Monoclinic TiRuO4 from first principles

The starting structure is that of RuO2 (Pa-3), with half of the Ru replaced by Ti in one ordered arrangement.

Structure relaxed by PBE in a DFT program. Also run on that structure: r2SCAN. Relaxed separately: the machine-learned potential MACE-MPA-0.

Computing times, on virtual CPUs of a shared Intel Xeon (Granite Rapids) server
Method | k-points | One run
PBE | 7×7×7 | 2.2 min on 4 CPUs
r2SCAN | 7×7×7 | 4.3 min on 4 CPUs
HSE06 | 4×4×4 | 7.8 min on 4 CPUs
MACE-MPA-0 | n/a | under 1 s on 1 CPU
One run is the wall time to compute the 12-atom cell from scratch, at fixed geometry with those k-points, plus any analysis of its bands, orbitals and charges, which differs between methods.

A machine-learned potential finds that this structure, once disturbed, distorts and gains at least 12 meV per atom. PBE often misses the gap of magnetic compounds like this one. The spins were started parallel, and another order may lie lower. The k-mesh alone can make changes of about 3% in the density of states, so its trend here is hardly resolved.

The crystal is monoclinic (P21/c). Its primitive cell in extended XYZ format, in Å:
12
Lattice="-0.1077 4.8994 0 0 0 4.8802 4.9223 -0.0003 0" pbc="T T T"
O 1.683 0.732 4.114
O 0.67 4.167 1.674
O 4.094 1.726 0.759
O 3.181 3.173 3.199
O 1.633 1.726 1.681
O 0.72 3.174 4.121
O 4.145 0.732 3.206
O 3.131 4.167 0.766
Ti 2.461 0 2.44
Ti 0 0 0
Ru -0.054 2.45 2.44
Ru 2.407 2.45 0

At 0 K, MACE-MPA-0 finds it unstable, with imaginary vibration at the zone centre (down to 109i cm⁻¹).

Property | Method and value
Formation energy (eV/atom) | PBE gives −1.785, MACE-MPA-0 gives −1.964
Spin moment per atom (μB) | PBE gives 0.11, r2SCAN gives 0.33
Volume per atom (Å³) | PBE gives 9.81, MACE-MPA-0 gives 9.99
Bulk modulus (GPa) | MACE-MPA-0 gives 246

It has no band gap in PBE, and the states at the Fermi level are mainly Ru d and O p.